Computed properties of CaGdIrPt (Amm2)

This crystal was derived from CaLaIrNi (Amm2) by replacing Ni by Pt, then replacing La by Gd.

Method
PBEsol: plane-wave DFT (VASP), gave the structure
MACE-MPA-0: machine-learned potential, relaxed for itself
r2SCAN: meta-GGA DFT (VASP), relaxed for itself

Computing times, on virtual CPUs of a shared Intel Xeon server
Method | k-points | One run
PBEsol (VASP) | 9×10×10 | 4.6 min on 16 CPUs
r2SCAN (VASP) | 9×10×10 | 23 min on 16 CPUs
PBE0 (VASP) | 4×5×5 | 31 min on 16 CPUs
HSE06 (VASP) | 5×6×6 | 57 min on 16 CPUs
MACE-MPA-0 | n/a | under 1 s on 1 CPU
One run is the wall time to compute the 4-atom cell from scratch, at fixed geometry with those k-points, plus any analysis of its bands, orbitals and charges, which differs between methods. Semilocal runs correct the energies, forces and stresses of PBE0 (VASP) for a coarse k-mesh, and a single run's time leaves them out.

PBEsol: Without U the 4f levels lie too near the Fermi level. r2SCAN: Without U the 4f levels lie too near the Fermi level. Bulk CaGdIrPt was computed with parallel spins. At its relaxed geometry under PBEsol, one antiparallel start ends within 15 meV per magnetic atom, so the true order is left open.

Properties
Property | Method and value
Formation energy (eV/atom) | PBEsol gives −0.689, MACE-MPA-0 gives −0.749, r2SCAN gives −0.803
Spin moment per atom (μB) | PBEsol gives 1.75, r2SCAN gives 1.75
Volume per atom (Å³) | PBEsol gives 21.57, MACE-MPA-0 gives 22.94, r2SCAN gives 22.25
Bulk modulus (GPa) | MACE-MPA-0 gives 81

It has no band gap in PBEsol.

Stability
At 0 K, MACE-MPA-0 finds no imaginary vibration in a supercell of 64 atoms.

Structure
The crystal is orthorhombic (Amm2). Its primitive cell in JSON:
{"lattice_angstrom": [[4.157, 0.0, 0.0], [0.0, 1.9419, 5.343], [0.0, -1.9419, 5.343]], "species": ["Ca", "Pt", "Gd", "Ir"], "fractional": [[0.0, 0.0018, 0.0018], [0.5, 0.4355, 0.4355], [0.5, 0.7137, 0.7137], [0.0, 0.278, 0.278]]}